Relaxed structures: IrGa

In IrGa, a fraction x of the Ir atoms was replaced by Ru. Every composition used one cell of 8 atoms with 4 of these sites, and the atoms and the lattice relaxed.

RuIr3Ga4 (Im-3m), relaxed in PBEsol (VASP):
{"group": "Im-3m", "cell": {"a": 6.018}, "sites": [["Ga", "8c", 0.25, 0.25, 0.25], ["Ir", "6b", 0, 0, 0.5], ["Ru", "2a", 0, 0, 0]]}

RuIr3Ga4 (Im-3m), relaxed in LDA (GPAW):
{"group": "Im-3m", "cell": {"a": 5.979}, "sites": [["Ga", "8c", 0.25, 0.25, 0.25], ["Ir", "6b", 0, 0, 0.5], ["Ru", "2a", 0, 0, 0]]}

RuIrGa2 (P4/mmm), relaxed in r2SCAN (VASP):
{"group": "P4/mmm", "cell": {"a": 4.251, "c": 3.019}, "sites": [["Ga", "2e", 0, 0.5, 0.5], ["Ir", "1c", 0.5, 0.5, 0], ["Ru", "1a", 0, 0, 0]]}

Ru3IrGa4 (Im-3m), relaxed in PBEsol (VASP):
{"group": "Im-3m", "cell": {"a": 5.992}, "sites": [["Ga", "8c", 0.25, 0.25, 0.25], ["Ir", "2a", 0, 0, 0], ["Ru", "6b", 0, 0, 0.5]]}

RuGa (Pm-3m), relaxed in r2SCAN (VASP):
{"group": "Pm-3m", "cell": {"a": 3.001}, "sites": [["Ga", "1b", 0.5, 0.5, 0.5], ["Ru", "1a", 0, 0, 0]]}
